Relaxed structures: AgSn2

Biaxial strain was applied to AgSn2 in the (111) plane. Positive strain is tensile. The atoms and the rest of the lattice relaxed, so that the only stress is the imposed one.

AgSn2 (Fm-3m), relaxed in PBEsol+D3(BJ) (VASP):
{"group": "Fm-3m", "cell": {"a": 6.588}, "sites": [["Ag", "4a", 0, 0, 0], ["Sn", "8c", 0.25, 0.25, 0.25]]}

AgSn2 (Fm-3m), relaxed in r2SCAN+SOC (our DFT code):
{"group": "Fm-3m", "cell": {"a": 6.734}, "sites": [["Ag", "4a", 0, 0, 0], ["Sn", "8c", 0.25, 0.25, 0.25]]}

AgSn2 (Fm-3m), relaxed in MS-B86bl (VASP):
{"group": "Fm-3m", "cell": {"a": 6.717}, "sites": [["Ag", "4a", 0, 0, 0], ["Sn", "8c", 0.25, 0.25, 0.25]]}

AgSn2 (Fm-3m), relaxed in HSEsol (our DFT code):
{"group": "Fm-3m", "cell": {"a": 6.663}, "sites": [["Ag", "4a", 0, 0, 0], ["Sn", "8c", 0.25, 0.25, 0.25]]}

AgSn2 (Fm-3m), relaxed in vdW-DF (SIESTA):
{"group": "Fm-3m", "cell": {"a": 7.004}, "sites": [["Ag", "4a", 0, 0, 0], ["Sn", "8c", 0.25, 0.25, 0.25]]}

AgSn2 (Fm-3m), -1.6% biaxial strain in the (111) plane, relaxed in r2SCAN (our DFT code):
{"group": "R-3m", "cell": {"a": 4.687, "c": 12.229}, "sites": [["Ag", "3a", 0, 0, 0], ["Sn", "6c", 0, 0, 0.239]]}

AgSn2 (Fm-3m), -1.6% biaxial strain in the (111) plane, relaxed in PBEsol (our DFT code):
{"group": "R-3m", "cell": {"a": 4.647, "c": 11.969}, "sites": [["Ag", "3a", 0, 0, 0], ["Sn", "6c", 0, 0, 0.244]]}

AgSn2 (Fm-3m), -1.6% biaxial strain in the (111) plane, relaxed in r2SCAN+SOC (our DFT code):
{"group": "R-3m", "cell": {"a": 4.686, "c": 12.216}, "sites": [["Ag", "3a", 0, 0, 0], ["Sn", "6c", 0, 0, 0.2393]]}

AgSn2 (Fm-3m), -1.6% biaxial strain in the (111) plane, relaxed in MS-B86bl (VASP):
{"group": "R-3m", "cell": {"a": 4.674, "c": 12.025}, "sites": [["Ag", "3a", 0, 0, 0], ["Sn", "6c", 0, 0, 0.2441]]}

AgSn2 (Fm-3m), -1.6% biaxial strain in the (111) plane, relaxed in HSE06 (our DFT code):
{"group": "R-3m", "cell": {"a": 4.694, "c": 12.363}, "sites": [["Ag", "3a", 0, 0, 0], ["Sn", "6c", 0, 0, 0.2362]]}

AgSn2 (Fm-3m), -1.6% biaxial strain in the (111) plane, relaxed in HSEsol (our DFT code):
{"group": "R-3m", "cell": {"a": 4.636, "c": 12.14}, "sites": [["Ag", "3a", 0, 0, 0], ["Sn", "6c", 0, 0, 0.2384]]}

AgSn2 (Fm-3m), -1.6% biaxial strain in the (111) plane, relaxed in vdW-DF (SIESTA):
{"group": "R-3m", "cell": {"a": 4.873, "c": 12.763}, "sites": [["Ag", "3a", 0, 0, 0], ["Sn", "6c", 0, 0, 0.238]]}

AgSn2 (Fm-3m), -0.8% biaxial strain in the (111) plane, relaxed in r2SCAN (our DFT code):
{"group": "R-3m", "cell": {"a": 4.725, "c": 11.901}, "sites": [["Ag", "3a", 0, 0, 0], ["Sn", "6c", 0, 0, 0.2461]]}

AgSn2 (Fm-3m), -0.8% biaxial strain in the (111) plane, relaxed in PBEsol (our DFT code):
{"group": "R-3m", "cell": {"a": 4.685, "c": 11.759}, "sites": [["Ag", "3a", 0, 0, 0], ["Sn", "6c", 0, 0, 0.2472]]}

AgSn2 (Fm-3m), -0.8% biaxial strain in the (111) plane, relaxed in r2SCAN+SOC (our DFT code):
{"group": "R-3m", "cell": {"a": 4.724, "c": 11.908}, "sites": [["Ag", "3a", 0, 0, 0], ["Sn", "6c", 0, 0, 0.2459]]}

AgSn2 (Fm-3m), -0.8% biaxial strain in the (111) plane, relaxed in MS-B86bl (VASP):
{"group": "R-3m", "cell": {"a": 4.712, "c": 11.845}, "sites": [["Ag", "3a", 0, 0, 0], ["Sn", "6c", 0, 0, 0.2463]]}

AgSn2 (Fm-3m), -0.8% biaxial strain in the (111) plane, relaxed in HSE06 (our DFT code):
{"group": "R-3m", "cell": {"a": 4.732, "c": 11.853}, "sites": [["Ag", "3a", 0, 0, 0], ["Sn", "6c", 0, 0, 0.2476]]}

AgSn2 (Fm-3m), -0.8% biaxial strain in the (111) plane, relaxed in HSEsol (our DFT code):
{"group": "R-3m", "cell": {"a": 4.673, "c": 11.711}, "sites": [["Ag", "3a", 0, 0, 0], ["Sn", "6c", 0, 0, 0.2477]]}

AgSn2 (Fm-3m), -0.8% biaxial strain in the (111) plane, relaxed in vdW-DF (SIESTA):
{"group": "R-3m", "cell": {"a": 4.913, "c": 12.521}, "sites": [["Ag", "3a", 0, 0, 0], ["Sn", "6c", 0, 0, 0.2421]]}

AgSn2 (Fm-3m), +0.8% biaxial strain in the (111) plane, relaxed in r2SCAN (our DFT code):
{"group": "R-3m", "cell": {"a": 4.801, "c": 11.469}, "sites": [["Ag", "3a", 0, 0, 0], ["Sn", "6c", 0, 0, 0.2531]]}

AgSn2 (Fm-3m), +0.8% biaxial strain in the (111) plane, relaxed in PBEsol (our DFT code):
{"group": "R-3m", "cell": {"a": 4.76, "c": 11.398}, "sites": [["Ag", "3a", 0, 0, 0], ["Sn", "6c", 0, 0, 0.2525]]}

AgSn2 (Fm-3m), +0.8% biaxial strain in the (111) plane, relaxed in r2SCAN+SOC (our DFT code):
{"group": "R-3m", "cell": {"a": 4.8, "c": 11.457}, "sites": [["Ag", "3a", 0, 0, 0], ["Sn", "6c", 0, 0, 0.2532]]}

AgSn2 (Fm-3m), +0.8% biaxial strain in the (111) plane, relaxed in MS-B86bl (VASP):
{"group": "R-3m", "cell": {"a": 4.788, "c": 11.477}, "sites": [["Ag", "3a", 0, 0, 0], ["Sn", "6c", 0, 0, 0.2526]]}

AgSn2 (Fm-3m), +0.8% biaxial strain in the (111) plane, relaxed in HSE06 (our DFT code):
{"group": "R-3m", "cell": {"a": 4.809, "c": 11.514}, "sites": [["Ag", "3a", 0, 0, 0], ["Sn", "6c", 0, 0, 0.2523]]}

AgSn2 (Fm-3m), +0.8% biaxial strain in the (111) plane, relaxed in HSEsol (our DFT code):
{"group": "R-3m", "cell": {"a": 4.749, "c": 11.369}, "sites": [["Ag", "3a", 0, 0, 0], ["Sn", "6c", 0, 0, 0.2523]]}

AgSn2 (Fm-3m), +0.8% biaxial strain in the (111) plane, relaxed in vdW-DF (SIESTA):
{"group": "R-3m", "cell": {"a": 4.992, "c": 11.9}, "sites": [["Ag", "3a", 0, 0, 0], ["Sn", "6c", 0, 0, 0.2537]]}

AgSn2 (Fm-3m), +1.6% biaxial strain in the (111) plane, relaxed in r2SCAN (our DFT code):
{"group": "R-3m", "cell": {"a": 4.839, "c": 11.268}, "sites": [["Ag", "3a", 0, 0, 0], ["Sn", "6c", 0, 0, 0.2559]]}

AgSn2 (Fm-3m), +1.6% biaxial strain in the (111) plane, relaxed in PBEsol (our DFT code):
{"group": "R-3m", "cell": {"a": 4.798, "c": 11.194}, "sites": [["Ag", "3a", 0, 0, 0], ["Sn", "6c", 0, 0, 0.2553]]}

AgSn2 (Fm-3m), +1.6% biaxial strain in the (111) plane, relaxed in PBEsol+D3(BJ) (VASP):
{"group": "R-3m", "cell": {"a": 4.732, "c": 11.012}, "sites": [["Ag", "3a", 0, 0, 0], ["Sn", "6c", 0, 0, 0.2555]]}

AgSn2 (Fm-3m), +1.6% biaxial strain in the (111) plane, relaxed in r2SCAN+SOC (our DFT code):
{"group": "R-3m", "cell": {"a": 4.838, "c": 11.264}, "sites": [["Ag", "3a", 0, 0, 0], ["Sn", "6c", 0, 0, 0.2558]]}

AgSn2 (Fm-3m), +1.6% biaxial strain in the (111) plane, relaxed in MS-B86bl (VASP):
{"group": "R-3m", "cell": {"a": 4.826, "c": 11.259}, "sites": [["Ag", "3a", 0, 0, 0], ["Sn", "6c", 0, 0, 0.2554]]}

AgSn2 (Fm-3m), +1.6% biaxial strain in the (111) plane, relaxed in HSE06 (our DFT code):
{"group": "R-3m", "cell": {"a": 4.847, "c": 11.309}, "sites": [["Ag", "3a", 0, 0, 0], ["Sn", "6c", 0, 0, 0.2553]]}

AgSn2 (Fm-3m), +1.6% biaxial strain in the (111) plane, relaxed in HSEsol (our DFT code):
{"group": "R-3m", "cell": {"a": 4.786, "c": 11.168}, "sites": [["Ag", "3a", 0, 0, 0], ["Sn", "6c", 0, 0, 0.2552]]}

AgSn2 (Fm-3m), +1.6% biaxial strain in the (111) plane, relaxed in vdW-DF (SIESTA):
{"group": "R-3m", "cell": {"a": 5.032, "c": 11.706}, "sites": [["Ag", "3a", 0, 0, 0], ["Sn", "6c", 0, 0, 0.2562]]}

AgSn2 (Fm-3m), +1.6% biaxial strain in the (111) plane, other dimensions held, relaxed in r2SCAN (our DFT code):
{"group": "R-3m", "cell": {"a": 4.839, "c": 11.667}, "sites": [["Ag", "3a", 0, 0, 0], ["Sn", "6c", 0, 0, 0.2519]]}

AgSn2 (Fm-3m), +1.6% biaxial strain in the (111) plane, other dimensions held, relaxed in PBEsol (our DFT code):
{"group": "R-3m", "cell": {"a": 4.798, "c": 11.568}, "sites": [["Ag", "3a", 0, 0, 0], ["Sn", "6c", 0, 0, 0.2517]]}

AgSn2 (Fm-3m), +1.6% biaxial strain in the (111) plane, other dimensions held, relaxed in r2SCAN+SOC (our DFT code):
{"group": "R-3m", "cell": {"a": 4.838, "c": 11.664}, "sites": [["Ag", "3a", 0, 0, 0], ["Sn", "6c", 0, 0, 0.252]]}

AgSn2 (Fm-3m), +1.6% biaxial strain in the (111) plane, other dimensions held, relaxed in MS-B86bl (VASP):
{"group": "R-3m", "cell": {"a": 4.826, "c": 11.634}, "sites": [["Ag", "3a", 0, 0, 0], ["Sn", "6c", 0, 0, 0.2522]]}

AgSn2 (Fm-3m), +1.6% biaxial strain in the (111) plane, other dimensions held, relaxed in HSE06 (our DFT code):
{"group": "R-3m", "cell": {"a": 4.847, "c": 11.685}, "sites": [["Ag", "3a", 0, 0, 0], ["Sn", "6c", 0, 0, 0.2516]]}

AgSn2 (Fm-3m), +1.6% biaxial strain in the (111) plane, other dimensions held, relaxed in HSEsol (our DFT code):
{"group": "R-3m", "cell": {"a": 4.786, "c": 11.539}, "sites": [["Ag", "3a", 0, 0, 0], ["Sn", "6c", 0, 0, 0.2515]]}

AgSn2 (Fm-3m), +1.6% biaxial strain in the (111) plane, other dimensions held, relaxed in vdW-DF (SIESTA):
{"group": "R-3m", "cell": {"a": 5.032, "c": 12.132}, "sites": [["Ag", "3a", 0, 0, 0], ["Sn", "6c", 0, 0, 0.2525]]}
